Relaxed structures: HfZrSi2O8

In HfZrSi2O8, one O atom in 16 (site 1 of 2) was replaced by N or Cl. All runs used one cell of 24 atoms, in which the atoms and the lattice relaxed.

N substituting for O (site 1 of 2) in HfZrSi2O8 (I-4), 1 in 16, spin-polarized, relaxed in PBEsol (VASP):
24
Lattice="-2.3999 -2.3601 5.2197 2.3667 2.3876 5.2171 -4.7323 4.7133 0.0274" pbc="T T T"
O -1.251 1.61 1.816
N -3.484 3.112 1.783
O -4.003 1.142 3.416
O 0.75 1.146 3.439
O -0.758 3.608 3.432
O -5.537 3.588 3.473
O -1.642 1.129 4.391
O -3.11 3.613 4.427
Zr -4.762 0.015 5.227
Si -2.364 2.366 5.235
Si 2.364 2.386 5.215
Zr -4.747 4.72 5.241
O -1.103 3.086 6.039
O -3.596 1.626 6.056
O 1.162 1.618 6.069
O -5.91 3.091 6.091
O -1.155 0.765 7.024
O -3.654 3.974 7.03
Si -2.402 0.018 7.833
Hf -0.036 2.393 7.837
Si -2.436 4.755 7.835
Hf -4.755 2.376 7.858
O -0.779 1.253 9.617
O -4.011 3.528 9.624

Cl substituting for O (site 1 of 2) in HfZrSi2O8 (I-4), 1 in 16, spin-polarized, relaxed in PBEsol (VASP):
24
Lattice="-2.4467 -2.4046 5.2527 2.3924 2.4617 5.2539 -4.7854 4.8126 0.0502" pbc="T T T"
O -1.183 1.617 1.78
Cl -3.697 3.091 1.806
O 0.781 1.171 3.429
O -0.748 3.652 3.431
O -4.091 1.063 3.481
O -5.58 3.739 3.521
O -1.705 1.201 4.397
O -3.089 3.77 4.515
Zr -0.031 0.089 5.237
Si -2.447 -2.321 5.287
Si -2.392 2.448 5.296
O 1.155 1.72 6.009
O -3.644 1.727 6.122
O -1.098 3.1 6.105
O -5.963 3.207 6.128
O -1.159 0.797 7.064
O -3.785 4.102 7.131
Si -2.408 0.022 7.857
Hf -4.785 2.472 7.934
Hf -0.036 2.487 7.854
Si -2.883 4.63 8.389
O -0.725 1.284 9.583
O -3.956 3.852 9.579
Zr -2.322 2.357 10.456
